Relaxed structures: Pt3B2

In Pt3B2, every Pt atom was replaced by Pd or Au. Each began in the structure of Pt3B2, and the atoms and the lattice relaxed within its symmetry.

Pt3B2 (R-3c), relaxed in PBEsol (our DFT code):
{"group": "R-3c", "cell": {"a": 5.946, "c": 11.816}, "sites": [["B", "12c", 0, 0, 0.1505], ["Pt", "18e", 0, 0.3251, 0.25]]}

Pt3B2 (R-3c), relaxed in vdW-DF-C09 (SIESTA):
{"group": "R-3c", "cell": {"a": 5.962, "c": 11.89}, "sites": [["B", "12c", 0, 0, 0.1476], ["Pt", "18e", 0, 0.3243, 0.25]]}

Pd3B2 (R-3c), relaxed in PBEsol (our DFT code):
{"group": "R-3c", "cell": {"a": 5.592, "c": 12.917}, "sites": [["B", "12c", 0, 0, 0.171], ["Pd", "18e", 0, 0.342, 0.25]]}

Pd3B2 (R-3c), relaxed in vdW-DF-C09 (SIESTA):
{"group": "R-3c", "cell": {"a": 5.574, "c": 13.122}, "sites": [["B", "12c", 0, 0, 0.1733], ["Pd", "18e", 0, 0.3472, 0.25]]}

Au3B2 (R-3c), unstable to distortion according to a learned potential, relaxed in r2SCAN (our DFT code):
{"group": "R-3c", "cell": {"a": 5.858, "c": 13.88}, "sites": [["Au", "18e", 0, 0.4129, 0.25], ["B", "12c", 0, 0, 0.1913]]}

Au3B2 (R-3c), unstable to distortion according to a learned potential, relaxed in vdW-DF-C09 (SIESTA):
{"group": "R-3c", "cell": {"a": 5.713, "c": 14.266}, "sites": [["Au", "18e", 0, 0.4117, 0.75], ["B", "12c", 0, 0, 0.192]]}

Au3B2 (R-3c), held on the lattice of Pt3B2, relaxed in PBEsol (our DFT code):
{"group": "R-3c", "cell": {"a": 5.946, "c": 11.817}, "sites": [["Au", "18e", 0, 0.3705, 0.25], ["B", "12c", 0, 0, 0.181]]}

Au3B2 (R-3c), held on the lattice of Pt3B2, relaxed in r2SCAN (our DFT code):
{"group": "R-3c", "cell": {"a": 5.942, "c": 12.028}, "sites": [["Au", "18e", 0, 0.3758, 0.25], ["B", "12c", 0, 0, 0.1827]]}

Au3B2 (R-3c), held on the lattice of Pt3B2, relaxed in vdW-DF-C09 (SIESTA):
{"group": "R-3c", "cell": {"a": 5.961, "c": 11.898}, "sites": [["Au", "18e", 0, 0.3744, 0.25], ["B", "12c", 0, 0, 0.181]]}
